Relaxed structures: GaAlAsSb

Films of GaAlAsSb with (010) faces were cut to different thicknesses. Each has the bulk's composition, and bare surfaces. Indices refer to the conventional cell of the ordered crystal (Cm). The in-plane lattice was held at the bulk's, and all atoms relaxed.

GaAlAsSb (Cm), relaxed in r2SCAN:
{"group": "Cm", "cell": {"a": 5.918, "b": 5.335, "c": 6.033, "beta": 118.35}, "sites": [["Al", "2a", 0.4046, 0.5, 0.3457], ["As", "2a", 0.4681, 0.5, 0.9527], ["Ga", "2a", 0.4075, 0, 0.9517], ["Sb", "2a", 0.4699, 0, 0.5]]}

GaAlAsSb (Cm), relaxed in PBEsol:
{"group": "Cm", "cell": {"a": 5.897, "b": 5.313, "c": 5.972, "beta": 119.06}, "sites": [["Al", "2a", 0.3952, 0.5, 0.352], ["As", "2a", 0.4741, 0.5, 0.9624], ["Ga", "2a", 0.4006, 0, 0.9358], ["Sb", "2a", 0.4801, 0, 0.4998]]}

GaAlAsSb (Cm), relaxed in r2SCAN+D3(BJ):
{"group": "Cm", "cell": {"a": 5.875, "b": 5.304, "c": 5.977, "beta": 118.35}, "sites": [["Al", "2a", 0.4006, 0.5, 0.3478], ["As", "2a", 0.4704, 0.5, 0.9555], ["Ga", "2a", 0.4063, 0, 0.9469], ["Sb", "2a", 0.4726, 0, 0.4998]]}

The (010) surface of GaAlAsSb (Cm), 5.3 Å film, relaxed in r2SCAN:
8
Lattice="6.0289 0.0535 0 -2.8463 5.1811 0 0 0 15.6565" pbc="T T F"
Sb 3.117 0.446 6.007
As -1.1 2.871 6.336
Ga 2.588 4.133 7.091
Al 0.964 1.71 7.294
Al -0.459 4.301 8.362
Ga 4.012 1.542 8.565
As 0.323 0.28 9.321
Sb 1.694 3.037 9.65

The (010) surface of GaAlAsSb (Cm), 5.3 Å film, relaxed in PBEsol:
8
Lattice="5.9719 0.0008 0 -2.8644 5.1536 0 0 0 15.6565" pbc="T T F"
Sb 3.101 0.409 6.028
As -1.129 2.858 6.284
Ga 2.55 4.109 7.069
Al 0.916 1.645 7.261
Al -0.516 4.222 8.395
Ga 3.982 1.532 8.587
As 0.303 0.281 9.372
Sb 1.669 2.985 9.629

The (010) surface of GaAlAsSb (Cm), 5.3 Å film, relaxed in r2SCAN+D3(BJ):
8
Lattice="5.9768 0.0437 0 -2.8298 5.1484 0 0 0 15.6565" pbc="T T F"
Sb 3.097 0.436 6.001
As -1.103 2.854 6.333
Ga 2.557 4.097 7.088
Al 0.957 1.699 7.289
Al -0.458 4.274 8.368
Ga 3.972 1.523 8.568
As 0.312 0.28 9.323
Sb 1.682 3.01 9.655

The (010) surface of GaAlAsSb (Cm), 8.0 Å film, relaxed in r2SCAN:
12
Lattice="6.0289 0.0535 0 -2.8463 5.1811 0 0 0 18.3129" pbc="T T F"
As 4.621 2.449 6.128
Sb 3.1 0.332 6.244
Ga 2.771 4.11 6.67
Al 0.644 1.345 7.09
Al 3.001 0.457 9.156
Ga 4.51 2.56 9.156
Sb 1.28 3.128 9.156
As -2.295 4.971 9.156
Al 0.644 1.345 11.223
Ga 2.771 4.11 11.643
Sb 3.1 0.332 12.069
As 4.621 2.449 12.185

The (010) surface of GaAlAsSb (Cm), 8.0 Å film, relaxed in PBEsol:
12
Lattice="5.9719 0.0008 0 -2.8644 5.1536 0 0 0 18.3129" pbc="T T F"
As 4.577 2.424 6.178
Sb 3.089 0.248 6.272
Ga 2.682 4.028 6.667
Al 0.673 1.346 7.026
Al 2.941 0.372 9.156
Ga 4.433 2.508 9.156
Sb 1.316 3.041 9.156
As -2.472 5.051 9.156
Al 0.673 1.346 11.287
Ga 2.682 4.028 11.646
Sb 3.089 0.248 12.041
As 4.577 2.424 12.135

The (010) surface of GaAlAsSb (Cm), 8.0 Å film, relaxed in r2SCAN+D3(BJ):
12
Lattice="5.9768 0.0437 0 -2.8298 5.1484 0 0 0 18.3129" pbc="T T F"
As 4.584 2.434 6.114
Sb 3.072 0.31 6.245
Ga 2.736 4.067 6.675
Al 0.638 1.338 7.088
Al 2.974 0.458 9.156
Ga 4.478 2.543 9.156
Sb 1.265 3.106 9.156
As -2.3 4.943 9.156
Al 0.638 1.338 11.225
Ga 2.736 4.067 11.638
Sb 3.072 0.31 12.068
As 4.584 2.434 12.199

The (010) surface of GaAlAsSb (Cm), 10.6 Å film, relaxed in r2SCAN:
16
Lattice="6.0289 0.0535 0 -2.8463 5.1811 0 0 0 20.9694" pbc="T T F"
Sb 3.105 0.294 6.086
As 4.618 2.454 6.224
Ga 2.77 4.157 6.818
Al 0.697 1.285 7.073
Ga 4.378 2.037 8.829
Al -0.13 5.147 8.937
Sb 1.521 2.954 9.178
As 0.209 0.046 9.345
As -1.214 2.637 11.624
Sb 2.944 0.364 11.791
Al 1.293 2.556 12.033
Ga 2.955 4.628 12.14
Al -0.726 3.876 13.896
Ga 4.193 1.566 14.151
As 3.195 5.045 14.746
Sb 1.682 2.884 14.883

The (010) surface of GaAlAsSb (Cm), 10.6 Å film, relaxed in PBEsol:
16
Lattice="5.9719 0.0008 0 -2.8644 5.1536 0 0 0 20.9694" pbc="T T F"
Sb 3.052 0.226 6.062
As 4.569 2.414 6.135
Ga 2.653 4.037 6.802
Al 0.682 1.297 7.006
Ga 4.367 2.135 8.796
Al -0.165 5.026 8.858
As 0.165 0.074 9.309
Sb 1.525 2.833 9.267
Sb 2.958 0.256 11.702
As -1.267 2.651 11.661
Al 1.267 2.449 12.112
Ga 2.935 4.711 12.173
Al -0.75 3.874 13.963
Ga 4.085 1.46 14.167
As 3.137 4.991 14.835
Sb 1.62 2.803 14.907

The (010) surface of GaAlAsSb (Cm), 10.6 Å film, relaxed in r2SCAN+D3(BJ):
16
Lattice="5.9768 0.0437 0 -2.8298 5.1484 0 0 0 20.9694" pbc="T T F"
Sb 3.068 0.266 6.083
As 4.574 2.43 6.204
Ga 2.719 4.095 6.818
Al 0.68 1.266 7.059
Ga 4.375 2.077 8.842
Al -0.124 5.133 8.923
Sb 1.499 2.915 9.199
As 0.2 0.036 9.336
As -1.215 2.61 11.633
Sb 2.914 0.341 11.771
Al 1.291 2.558 12.046
Ga 2.96 4.652 12.127
Al -0.735 3.84 13.91
Ga 4.134 1.52 14.151
As 3.159 5.004 14.766
Sb 1.654 2.84 14.886

The (010) surface of GaAlAsSb (Cm), 13.3 Å film, relaxed in r2SCAN:
20
Lattice="6.0289 0.0535 0 -2.8463 5.1811 0 0 0 23.6258" pbc="T T F"
Sb 3.064 0.228 6.072
As 4.58 2.388 6.277
Ga 2.672 4.031 6.736
Al 0.676 1.242 6.995
Al -0.134 5.191 8.945
Ga 4.443 2.116 9.006
Sb 1.462 2.863 9.141
As -2.686 5.126 9.153
Sb 3.227 0.134 11.813
Al 1.056 2.187 11.813
As 4.567 2.702 11.813
Ga 3.237 4.933 11.813
Sb 1.462 2.863 14.485
As -2.686 5.126 14.473
Ga 4.443 2.116 14.62
Al -0.134 5.191 14.68
Al 0.676 1.242 16.631
Ga 2.672 4.031 16.89
As 4.58 2.388 17.349
Sb 3.064 0.228 17.553

The (010) surface of GaAlAsSb (Cm), 13.3 Å film, relaxed in PBEsol:
20
Lattice="5.9719 0.0008 0 -2.8644 5.1536 0 0 0 23.6258" pbc="T T F"
Sb 3.033 0.158 6.094
As 4.519 2.365 6.235
Ga 2.593 3.968 6.74
Al 0.671 1.27 6.955
Al -0.167 5.078 8.942
Ga 4.399 2.165 8.997
Sb 1.49 2.783 9.174
As -2.744 5.147 9.161
Sb 3.124 0.046 11.813
Al 1.066 2.104 11.813
As 4.51 2.609 11.813
Ga 3.088 4.785 11.813
Sb 1.49 2.783 14.452
As -2.744 5.147 14.465
Ga 4.399 2.165 14.629
Al -0.167 5.078 14.684
Al 0.671 1.27 16.671
Ga 2.593 3.968 16.886
As 4.519 2.365 17.39
Sb 3.033 0.158 17.532

The (010) surface of GaAlAsSb (Cm), 13.3 Å film, relaxed in r2SCAN+D3(BJ):
20
Lattice="5.9768 0.0437 0 -2.8298 5.1484 0 0 0 23.6258" pbc="T T F"
Sb 3.031 0.197 6.076
As 4.535 2.362 6.247
Ga 2.632 3.975 6.747
Al 0.658 1.223 7.001
Al 2.705 0.033 8.948
Ga 4.425 2.141 9.012
Sb 1.435 2.838 9.152
As -2.67 5.078 9.16
Sb 3.191 0.116 11.813
Al 1.06 2.17 11.813
As 4.524 2.683 11.813
Ga 3.189 4.897 11.813
Sb 1.435 2.838 14.474
As -2.67 5.078 14.466
Ga 4.425 2.141 14.614
Al 2.705 0.033 14.677
Al 0.658 1.223 16.625
Ga 2.632 3.975 16.879
As 4.535 2.362 17.379
Sb 3.031 0.197 17.55
